Computed properties of Na3Li3O2Br2 (P4mm)

This crystal was modelled from Na3Li3O2Cl2 (P4mm; itself made from Li3OBr by substitution) by replacing Cl by Br.

The geometry is from PBE (Quantum ESPRESSO, 45 Ry cutoff) under symmetry constraints. Single-point runs followed with the hybrid HSE06 (VASP). Values from the machine-learned potential SevenNet-0 follow a separate relaxation.

Computing times, on virtual CPUs of a shared server
Method | k-points | One run
PBE (Quantum ESPRESSO) | 6×6×3 | 2.7 min on 1 CPU
HSE06 (VASP) | 3×3×2 | not given
SevenNet-0 | n/a | under 1 s on 1 CPU
One run is the wall time to compute the 10-atom cell from scratch, at fixed geometry with those k-points, plus any analysis of its bands, orbitals and charges, which differs between methods.

A machine-learned potential finds that this structure, once disturbed, distorts and gains at least 12 meV per atom. The formation energy's elemental references include the Br2 molecule.

{"space_group": "P4mm (No. 99)", "abc_angstrom": [4.394, 4.394, 8.503], "angles": [90, 90, 90], "sites": [["Li", "1a", 0, 0, 0.2531], ["Li", "2c", 0, 0.5, 0.4732], ["O", "1a", 0, 0, 0.0299], ["O", "1a", 0, 0, 0.4747], ["Na", "2c", 0, 0.5, 0.0179], ["Na", "1a", 0, 0, 0.7449], ["Br", "1b", 0.5, 0.5, 0.2718], ["Br", "1b", 0.5, 0.5, 0.7435]]}

Na has 4 Br at 3.08 to 3.20 and 2 O at 2.20 to 2.42 Å; Li has 4 Br at 2.79 to 3.18 and 2 O at 1.88 to 2.20 Å.

Property | Method and value
Band gap (eV) | PBE gives 2.71, HSE06 gives 4.12
Formation energy (eV/atom) | PBE gives −1.524, SevenNet-0 gives −1.543
Volume per atom (Å³) | PBE gives 16.42, SevenNet-0 gives 16.48
Bulk modulus (GPa) | SevenNet-0 gives 39
Harmonic-mean electron mass (m_e) | PBE gives 0.369

In PBE the gap is direct; the valence edge is mainly O p.

At 0 K, SevenNet-0 finds it unstable, with imaginary vibration in a supercell of 40 atoms (down to 94i cm⁻¹).